Computed properties of RbKAuP (P21/m)

RbKAuP was built from RbKAuAs (P21/m) by replacing As by P.

r2SCAN: meta-GGA DFT (our DFT code), gave the structure
HSE06: hybrid DFT (our DFT code), at the r2SCAN geometry
PBEsol: plane-wave DFT (our DFT code), relaxed for itself
PET-OMAD-S: machine-learned potential, relaxed for itself

Computing times, on virtual CPUs of a shared AMD EPYC server
Method | k-points | One run
r2SCAN (our DFT code) | 4×4×4 | 53 s on 1 CPU
PBEsol (our DFT code) | 4×4×4 | 30 s on 1 CPU
r2SCAN+D4 (our DFT code) | 4×4×4 | 26 s on 1 CPU
DD-RSH-CAM (VASP) | 2×2×2 | not given
HSE06 (our DFT code) | 3×3×3 | 55 s on 1 CPU
PET-OMAD-S | n/a | under 1 s on 1 CPU
One run is the wall time to compute the 8-atom cell from scratch, at fixed geometry with those k-points, plus any analysis of its bands, orbitals and charges, which differs between methods. One run of DD-RSH-CAM (VASP) leaves out the run for its permittivity. Semilocal runs correct the energies, forces and stresses of HSE06 (our DFT code) for a coarse k-mesh, and a single run's time leaves them out.

The formation energy's elemental references include orthorhombic P. The HSE06 k-mesh is coarse, which can put its gap about 0.05 eV off.

Property | r2SCAN | HSE06 | PBEsol | PET-OMAD-S
Band gap (eV) | 1.12 | 1.48 | 0.80 | n/a
Formation energy (eV/atom) | −0.583 | n/a | −0.457 | −0.451
Volume per atom (Å³) | 29.67 | n/a | 28.77 | 28.71
Bulk modulus (GPa) | n/a | n/a | 23 | 21
Harmonic-mean electron mass (m_e) | 0.333 | 0.322 | 0.285 | n/a
Harmonic-mean hole mass (m_e) | 1.63 | n/a | 1.35 | n/a
Shear modulus (GPa) | n/a | n/a | 10 | 9
Debye temperature from elasticity (K) | n/a | n/a | 154 | 146
Highest TO phonon at Γ (cm⁻¹) | 312 | n/a | 316 | 311

In r2SCAN the gap is direct; the valence edge is mainly P p; the conduction edge is mainly Rb s and K s. The hybrid DD-RSH-CAM in the program VASP disagrees on the band gap, giving 2.01 eV.

At 0 K, r2SCAN finds no imaginary vibration at the zone centre.

Monoclinic, P21/m (No. 11), with a = 6.159 Å, b = 6.302 Å, c = 6.389 Å, β = 106.8°
K 2e (0.188, 1/4, 0.510)
P 2e (0.228, 3/4, 0.255)
Rb 2e (0.537, 1/4, 0.177)
Au 2a (0, 0, 0)